Relaxed structures: Zr2N

Films of Zr2N with (10-10) faces were cut to different thicknesses. Each has the bulk's composition, and bare surfaces. The in-plane lattice was held at the bulk's, and all atoms relaxed.

Zr2N (P-3m1), relaxed in r2SCAN:
{"group": "P-3m1", "cell": {"a": 3.288, "c": 5.259}, "sites": [["N", "1a", 0, 0, 0], ["Zr", "2d", "1/3", "2/3", 0.2406]]}

The (10-10) surface of Zr2N (P-3m1), 5.6 Å film, relaxed in r2SCAN:
6
Lattice="3.2877 0 0 0 5.2582 0 0 0 17.6993" pbc="T T F"
Zr 0 1.27 6.757
N 1.644 0.112 7.412
Zr 0 3.982 8.266
Zr 1.644 1.276 9.433
N 0 5.146 10.287
Zr 1.644 3.988 10.943

The (10-10) surface of Zr2N (P-3m1), 5.6 Å film, relaxed in PBEsol:
6
Lattice="3.2572 0 0 0 5.2122 0 0 0 17.6993" pbc="T T F"
Zr 0 1.265 6.769
N 1.629 0.091 7.423
Zr 0 3.959 8.268
Zr 1.629 1.254 9.431
N 0 5.121 10.277
Zr 1.629 3.947 10.93

The (10-10) surface of Zr2N (P-3m1), 8.5 Å film, relaxed in r2SCAN:
9
Lattice="3.2877 0 0 0 5.2582 0 0 0 20.5189" pbc="T T F"
Zr 0 1.262 6.686
N 1.644 0.103 7.384
Zr 0 4.038 8.322
Zr 1.644 1.309 9.357
N 0 0 10.259
Zr 1.644 3.949 11.162
Zr 0 1.22 12.197
N 1.644 5.155 13.134
Zr 0 3.996 13.833

The (10-10) surface of Zr2N (P-3m1), 8.5 Å film, relaxed in PBEsol:
9
Lattice="3.2572 0 0 0 5.2122 0 0 0 20.5189" pbc="T T F"
Zr 0 1.267 6.721
N 1.629 0.087 7.404
Zr 0 4.021 8.332
Zr 1.629 1.293 9.359
N 0 0 10.259
Zr 1.629 3.919 11.16
Zr 0 1.192 12.187
N 1.629 5.126 13.115
Zr 0 3.946 13.798

The (10-10) surface of Zr2N (P-3m1), 11.3 Å film, relaxed in r2SCAN:
12
Lattice="3.2877 0 0 0 5.2582 0 0 0 23.3385" pbc="T T F"
Zr 0 1.279 6.678
N 1.644 0.114 7.368
Zr 0 4.043 8.304
Zr 1.644 1.336 9.331
N 0 0.021 10.249
Zr 1.644 4.012 11.154
Zr 0 1.246 12.184
N 1.644 5.238 13.089
Zr 0 3.922 14.008
Zr 1.644 1.215 15.034
N 0 5.144 15.971
Zr 1.644 3.979 16.66

The (10-10) surface of Zr2N (P-3m1), 11.3 Å film, relaxed in PBEsol:
12
Lattice="3.2572 0 0 0 5.2122 0 0 0 23.3385" pbc="T T F"
Zr 0 1.306 6.726
N 1.629 0.117 7.402
Zr 0 4.044 8.318
Zr 1.629 1.331 9.353
N 0 0.034 10.26
Zr 1.629 3.986 11.158
Zr 0 1.226 12.181
N 1.629 5.179 13.078
Zr 0 3.881 13.985
Zr 1.629 1.169 15.02
N 0 5.095 15.937
Zr 1.629 3.906 16.612

The (10-10) surface of Zr2N (P-3m1), 14.1 Å film, relaxed in r2SCAN:
15
Lattice="3.2877 0 0 0 5.2582 0 0 0 26.1581" pbc="T T F"
Zr 0 1.298 6.662
N 1.644 0.133 7.346
Zr 0 4.064 8.291
Zr 1.644 1.353 9.311
N 0 0.037 10.231
Zr 1.644 4.033 11.145
Zr 0 1.28 12.155
N 1.644 0 13.079
Zr 0 3.978 14.003
Zr 1.644 1.225 15.014
N 0 5.221 15.927
Zr 1.644 3.905 16.847
Zr 0 1.194 17.867
N 1.644 5.125 18.812
Zr 0 3.96 19.496

The (10-10) surface of Zr2N (P-3m1), 14.1 Å film, relaxed in PBEsol:
15
Lattice="3.2572 0 0 0 5.2122 0 0 0 26.1581" pbc="T T F"
Zr 0 1.339 6.722
N 1.629 0.149 7.395
Zr 0 4.08 8.315
Zr 1.629 1.365 9.346
N 0 0.063 10.252
Zr 1.629 4.016 11.156
Zr 0 1.268 12.169
N 1.629 0 13.079
Zr 0 3.945 13.989
Zr 1.629 1.196 15.002
N 0 5.149 15.906
Zr 1.629 3.847 16.812
Zr 0 1.133 17.843
N 1.629 5.063 18.763
Zr 0 3.873 19.436
